Relaxed structures: IrCu2Al3

Hydrostatic pressure was applied to IrCu2Al3. The atoms and the lattice relaxed at each pressure.

IrCu2Al3 (Fmm2), unstable to distortion according to a learned potential, relaxed in revPBE (SIESTA):
{"group": "Fmm2", "cell": {"a": 4.676, "b": 8.408, "c": 8.714}, "sites": [["Al", "4a", 0, 0, 0.3225], ["Al", "8c", 0, 0.1626, 0.0199], ["Cu", "8b", 0.25, 0.25, 0.2656], ["Ir", "4a", 0, 0, 0.6066]]}

IrCu2Al3 (Fmm2), at 1.5 GPa, relaxed in r2SCAN (VASP):
{"group": "Fmm2", "cell": {"a": 4.597, "b": 8.276, "c": 8.556}, "sites": [["Al", "4a", 0, 0, 0.3206], ["Al", "8c", 0, 0.1638, 0.0202], ["Cu", "8b", 0.25, 0.25, 0.266], ["Ir", "4a", 0, 0, 0.6069]]}

IrCu2Al3 (Fmm2), at 1.5 GPa, relaxed in PBEsol (VASP):
{"group": "Fmm2", "cell": {"a": 4.587, "b": 8.277, "c": 8.544}, "sites": [["Al", "4a", 0, 0, 0.3235], ["Al", "8c", 0, 0.1627, 0.0184], ["Cu", "8b", 0.25, 0.25, 0.2646], ["Ir", "4a", 0, 0, 0.6106]]}

IrCu2Al3 (Fmm2), at 1.5 GPa, relaxed in revPBE (SIESTA):
{"group": "Fmm2", "cell": {"a": 4.661, "b": 8.382, "c": 8.677}, "sites": [["Al", "4a", 0, 0, 0.3225], ["Al", "8c", 0, 0.1624, 0.0195], ["Cu", "8b", 0.25, 0.25, 0.2656], ["Ir", "4a", 0, 0, 0.6073]]}

IrCu2Al3 (Fmm2), at 3 GPa, relaxed in r2SCAN (VASP):
{"group": "Fmm2", "cell": {"a": 4.585, "b": 8.256, "c": 8.521}, "sites": [["Al", "4a", 0, 0, 0.3206], ["Al", "8c", 0, 0.1637, 0.0199], ["Cu", "8b", 0.25, 0.25, 0.266], ["Ir", "4a", 0, 0, 0.6075]]}

IrCu2Al3 (Fmm2), at 3 GPa, relaxed in PBEsol (VASP):
{"group": "Fmm2", "cell": {"a": 4.575, "b": 8.258, "c": 8.507}, "sites": [["Al", "4a", 0, 0, 0.3233], ["Al", "8c", 0, 0.1625, 0.0181], ["Cu", "8b", 0.25, 0.25, 0.2647], ["Ir", "4a", 0, 0, 0.6111]]}

IrCu2Al3 (Fmm2), at 3 GPa, relaxed in revPBE (SIESTA):
{"group": "Fmm2", "cell": {"a": 4.647, "b": 8.361, "c": 8.635}, "sites": [["Al", "4a", 0, 0, 0.322], ["Al", "8c", 0, 0.1623, 0.0193], ["Cu", "8b", 0.25, 0.25, 0.2658], ["Ir", "4a", 0, 0, 0.6078]]}

IrCu2Al3 (Fmm2), at 6 GPa, relaxed in r2SCAN (VASP):
{"group": "Fmm2", "cell": {"a": 4.561, "b": 8.218, "c": 8.457}, "sites": [["Al", "4a", 0, 0, 0.3204], ["Al", "8c", 0, 0.1634, 0.0194], ["Cu", "8b", 0.25, 0.25, 0.2661], ["Ir", "4a", 0, 0, 0.6085]]}

IrCu2Al3 (Fmm2), at 6 GPa, relaxed in PBEsol (VASP):
{"group": "Fmm2", "cell": {"a": 4.551, "b": 8.22, "c": 8.442}, "sites": [["Al", "4a", 0, 0, 0.323], ["Al", "8c", 0, 0.1622, 0.0177], ["Cu", "8b", 0.25, 0.25, 0.2648], ["Ir", "4a", 0, 0, 0.612]]}

IrCu2Al3 (Fmm2), at 6 GPa, relaxed in revPBE (SIESTA):
{"group": "Fmm2", "cell": {"a": 4.62, "b": 8.32, "c": 8.559}, "sites": [["Al", "4a", 0, 0, 0.3212], ["Al", "8c", 0, 0.162, 0.0189], ["Cu", "8b", 0.25, 0.25, 0.2663], ["Ir", "4a", 0, 0, 0.6085]]}
